Relaxed structures: InGa2N3

Biaxial strain was applied to InGa2N3 in the (001) plane. Positive strain is tensile. Indices refer to the conventional cell of the ordered crystal (I-4m2). The atoms and the rest of the lattice relaxed, so that the only stress is the imposed one.

InGa2N3 (I-4m2), -2% biaxial strain in the (001) plane, relaxed in PBEsol (VASP):
{"group": "I-4m2", "cell": {"a": 3.217, "c": 14.389}, "sites": [["Ga", "4e", 0, 0, 0.3273], ["In", "2a", 0, 0, 0], ["N", "2c", 0, 0.5, 0.25], ["N", "4f", 0, 0.5, 0.5965]]}

InGa2N3 (I-4m2), -1% biaxial strain in the (001) plane, relaxed in PBEsol (VASP):
{"group": "I-4m2", "cell": {"a": 3.25, "c": 14.234}, "sites": [["Ga", "4e", 0, 0, 0.3272], ["In", "2a", 0, 0, 0], ["N", "2c", 0, 0.5, 0.25], ["N", "4f", 0, 0.5, 0.5967]]}

InGa2N3 (I-4m2), +1% biaxial strain in the (001) plane, relaxed in PBEsol (VASP):
{"group": "I-4m2", "cell": {"a": 3.315, "c": 13.911}, "sites": [["Ga", "4e", 0, 0, 0.3269], ["In", "2a", 0, 0, 0], ["N", "2c", 0, 0.5, 0.25], ["N", "4f", 0, 0.5, 0.597]]}

InGa2N3 (I-4m2), +2% biaxial strain in the (001) plane, relaxed in PBEsol (VASP):
{"group": "I-4m2", "cell": {"a": 3.348, "c": 13.743}, "sites": [["Ga", "4e", 0, 0, 0.3268], ["In", "2a", 0, 0, 0], ["N", "2c", 0, 0.5, 0.25], ["N", "4f", 0, 0.5, 0.5971]]}

InGa2N3 (I-4m2), +2% biaxial strain in the (001) plane, relaxed in r2SCAN (VASP):
{"group": "I-4m2", "cell": {"a": 3.356, "c": 13.775}, "sites": [["Ga", "4e", 0, 0, 0.3267], ["In", "2a", 0, 0, 0], ["N", "2c", 0, 0.5, 0.25], ["N", "4f", 0, 0.5, 0.5971]]}

InGa2N3 (I-4m2), +2% biaxial strain in the (001) plane, other dimensions held, relaxed in PBEsol (VASP):
{"group": "I-4m2", "cell": {"a": 3.348, "c": 14.075}, "sites": [["Ga", "4e", 0, 0, 0.3271], ["In", "2a", 0, 0, 0], ["N", "2c", 0, 0.5, 0.25], ["N", "4f", 0, 0.5, 0.5967]]}
